Trigonal Sn3GeSi4C8 from first principles

This crystal was built from PbSiC2 (R3m; itself made from SiC by substitution) by replacing Pb by Sn, then replacing 25% of the Sn by Ge in an ordered pattern.

The geometry is from PBEsol (VASP, 520 eV cutoff) under symmetry constraints. Single-point runs followed with the hybrid HSE06@PBE (GPAW). Values from the machine-learned potential PET-OMat-S follow a separate relaxation.

Computing times, on virtual CPUs of a shared server
Method | k-points | One run
PBEsol (VASP) | 4×4×4 | not given
mBJ (VASP) | 4×4×4 | not given
HSE06@PBE (GPAW) | 3×3×3 | 5.1 min on 2 CPUs
PET-OMat-S | n/a | under 1 s on 1 CPU
One run is the wall time to compute the 16-atom cell from scratch, at fixed geometry with those k-points, plus any analysis of its bands, orbitals and charges, which differs between methods.

The formation energy's elemental references include diamond-cubic C.

The crystal is trigonal (R3m). Its primitive cell in POSCAR format:
Sn3GeSi4C8
1.0
6.5633 0 0
3.2816 -5.684 0
-3.2816 1.8947 -5.3842
C Si Ge Sn
8 4 1 3
Direct
0.9838 0.9838 0.9765
0.9838 0.5089 0.9765
0.5089 0.9838 0.9765
0.4896 0.4896 0.9687
0.0034 0.0034 0.5103
0.0089 0.509 0.5269
0.509 0.0089 0.5269
0.509 0.509 0.5269
0.8751 0.8751 0.6292
0.8751 0.379 0.6292
0.379 0.8751 0.6292
0.3764 0.3764 0.6293
0.8728 0.8728 0.1183
0.8751 0.3751 0.1252
0.3751 0.8751 0.1252
0.3751 0.3751 0.1252

Property | Method and value
Band gap (eV) | PBEsol gives 0.84, HSE06@PBE gives 1.68
Formation energy (eV/atom) | PBEsol gives 0.324, PET-OMat-S gives 0.332
Volume per atom (Å³) | PBEsol gives 12.55, PET-OMat-S gives 12.86
Bulk modulus (GPa) | PET-OMat-S gives 162

In PBEsol the gap is direct in this ordered cell; the valence edge is mainly C p.

At 0 K, PET-OMat-S finds no imaginary vibration at the zone centre. In PBEsol it is unstable against its elements.